Tetragonal Al2Ga2P2AsSb from first principles

Al2Ga2P2AsSb was modelled from Ga4P2AsSb (I-4; itself made from GaAs by substitution) by making a 2 + 2 superlattice of Ga and Al (001) planes.

Method
PBEsol: plane-wave DFT (VASP), gave the structure
HSE06@PBE: hybrid DFT (GPAW), at the PBEsol geometry
PET-OMat-S: machine-learned potential, relaxed for itself

Computing times, on virtual CPUs of a shared server
Method | k-points | One run
PBEsol (VASP) | 5×5×3 | not given
HSE06@PBE (GPAW) | 3×3×2 | 2 min on 4 CPUs
PET-OMat-S | n/a | under 1 s on 1 CPU
One run is the wall time to compute the 16-atom cell from scratch, at fixed geometry with those k-points, plus any analysis of its bands, orbitals and charges, which differs between methods.

The formation energy's elemental references include orthorhombic P.

Structure
The crystal is tetragonal, P-4 (No. 81), with a = 5.683 Å, c = 11.304 Å. Its sites are P 2g (0, 1/2, 0.2481), 1a (0, 0, 0), 1d (1/2, 1/2, 1/2); Al 4h (0.277, 0.236, 0.6209); Ga 4h (0.226, 0.260, 0.1201); As 1c (1/2, 1/2, 0), 1b (0, 0, 1/2); Sb 2g (1/2, 0, 0.2498). Al has 1 As at 2.48, 2 P at 2.37 to 2.39 and 1 Sb at 2.62 Å; Ga has 1 As at 2.47, 2 P at 2.37 to 2.38 and 1 Sb at 2.60 Å.

Stability
At 0 K, PET-OMat-S finds no imaginary vibration in a supercell of 64 atoms.

Properties
Property | Method and value
Band gap (eV) | PBEsol gives 0.92, HSE06@PBE gives 1.64
Formation energy (eV/atom) | PBEsol gives −0.337, PET-OMat-S gives −0.371
Volume per atom (Å³) | PBEsol gives 22.82, PET-OMat-S gives 23.58
Bulk modulus (GPa) | PET-OMat-S gives 65
Harmonic-mean electron mass (m_e) | PBEsol gives 0.151
Harmonic-mean hole mass (m_e) | PBEsol gives 0.20

In PBEsol the gap is direct in this ordered cell; the valence edge is mainly P p, As p and Sb p.